Relaxed structures: Co3Sn2S2

In Co3Sn2S2, the spins of the Co atoms were started parallel, alternating in sign from one plane of Co to the next, or absent. The atoms, the lattice and the sizes of the moments relaxed in each state.

Co3Sn2S2 (R-3m), spins ferromagnetic, relaxed in PBEsol (VASP):
{"group": "R-3m", "cell": {"a": 5.29, "c": 12.98}, "sites": [["Co", "9d", 0, 0.5, 0.5], ["S", "6c", 0, 0, 0.2818], ["Sn", "3a", 0, 0, 0], ["Sn", "3b", 0, 0, 0.5]]}

Co3Sn2S2 (R-3m), spins alternating (0001) planes, relaxed in PBEsol (VASP):
{"group": "R-3m", "cell": {"a": 5.286, "c": 12.98}, "sites": [["Co", "9d", 0, 0.5, 0.5], ["S", "6c", 0, 0, 0.2818], ["Sn", "3a", 0, 0, 0], ["Sn", "3b", 0, 0, 0.5]]}

Co3Sn2S2 (R-3m), no spin, relaxed in PBEsol (VASP):
{"group": "R-3m", "cell": {"a": 5.284, "c": 12.983}, "sites": [["Co", "9d", 0, 0.5, 0.5], ["S", "6c", 0, 0, 0.2819], ["Sn", "3a", 0, 0, 0], ["Sn", "3b", 0, 0, 0.5]]}
